Relaxed structures: LiC12

Sheets with different numbers of (0001) layers were taken from layered LiC12, stacked as in the bulk. Each sheet stands free in vacuum, and its atoms and in-plane lattice relaxed.

LiC12 (P6/mmm), relaxed in PBE+D3(BJ) (Quantum ESPRESSO):
{"group": "P6/mmm", "cell": {"a": 4.286, "c": 6.961}, "sites": [["C", "12n", 0, 0.3332, 0.2652], ["Li", "1a", 0, 0, 0]]}

A sheet of LiC12 (P6/mmm), 1 layer, relaxed in PBE+D3(BJ) (Quantum ESPRESSO):
13
Lattice="4.2892 0 0 -2.1446 3.7145 0 0 0 16.7002" pbc="T T F"
C 1.43 0 6.496
C 2.86 0 6.496
C -0.715 1.238 6.496
C 0.715 1.238 6.496
C -1.43 2.476 6.496
C 1.43 2.476 6.496
Li 0 0 8.35
C 1.43 0 10.204
C 2.86 0 10.204
C -0.715 1.238 10.204
C 0.715 1.238 10.204
C -1.43 2.476 10.204
C 1.43 2.476 10.204

A sheet of LiC12 (P6/mmm), 2 layers, relaxed in PBE+D3(BJ) (Quantum ESPRESSO):
26
Lattice="4.288 0 0 -2.144 3.7135 0 0 0 23.6836" pbc="T T F"
C 1.429 0 6.492
C 2.859 0 6.492
C -0.715 1.238 6.492
C 0.715 1.238 6.492
C -1.429 2.476 6.492
C 1.429 2.476 6.492
Li 0 0 8.356
C 1.429 0 10.2
C 2.859 0 10.2
C -0.714 1.237 10.2
C 0.714 1.237 10.2
C -1.43 2.476 10.2
C 1.43 2.476 10.2
C 1.429 0 13.484
C 2.859 0 13.484
C -0.714 1.237 13.484
C 0.714 1.237 13.484
C -1.43 2.476 13.484
C 1.43 2.476 13.484
Li 0 0 15.328
C 1.429 0 17.192
C 2.859 0 17.192
C -0.715 1.238 17.192
C 0.715 1.238 17.192
C -1.429 2.476 17.192
C 1.429 2.476 17.192
